Relaxed structures: RuRhAgAl

Films of RuRhAgAl with (110) faces were cut to different thicknesses. Each has the bulk's composition, and bare surfaces. The in-plane lattice was held at the bulk's, and all atoms relaxed.

The (110) surface of RuRhAgAl (F-43m), 4.4 Å film, relaxed in PBE (VASP):
8
Lattice="6.1819 0 0 0 4.3713 0 0 0 15.1861" pbc="T T F"
Ag 4.657 0 5.947
Al 1.533 0 6.522
Ru 0.15 2.186 6.805
Rh 2.933 2.186 6.792
Ru 3.241 0 8.382
Rh 6.024 0 8.394
Al 4.624 2.186 8.665
Ag 1.566 2.186 9.239

The (110) surface of RuRhAgAl (F-43m), 6.6 Å film, relaxed in PBE (VASP):
12
Lattice="6.1819 0 0 0 4.3713 0 0 0 17.3721" pbc="T T F"
Ag 4.652 0 6.121
Ru 6.116 2.186 6.619
Al 1.523 0 6.7
Rh 3.159 2.186 6.655
Ru 3.231 0 8.686
Rh 6.037 0 8.686
Ag 1.53 2.186 8.686
Al 4.667 2.186 8.686
Al 1.523 0 10.672
Rh 3.159 2.186 10.717
Ru 6.116 2.186 10.753
Ag 4.652 0 11.251

The (110) surface of RuRhAgAl (F-43m), 8.7 Å film, relaxed in PBE (VASP):
16
Lattice="6.1819 0 0 0 4.3713 0 0 0 19.5582" pbc="T T F"
Ag 4.671 0 5.723
Al 1.475 0 6.525
Rh 3.336 2.186 6.81
Ru 5.947 2.186 6.785
Ru 3.204 0 8.401
Rh 6.066 0 8.48
Ag 1.535 2.186 8.776
Al 4.675 2.186 9.04
Al 1.584 0 10.518
Ag 4.626 0 10.782
Rh 2.976 2.186 11.078
Ru 0.113 2.186 11.157
Rh 0.246 0 12.748
Ru 2.856 0 12.774
Al 4.566 2.186 13.033
Ag 1.58 2.186 13.835
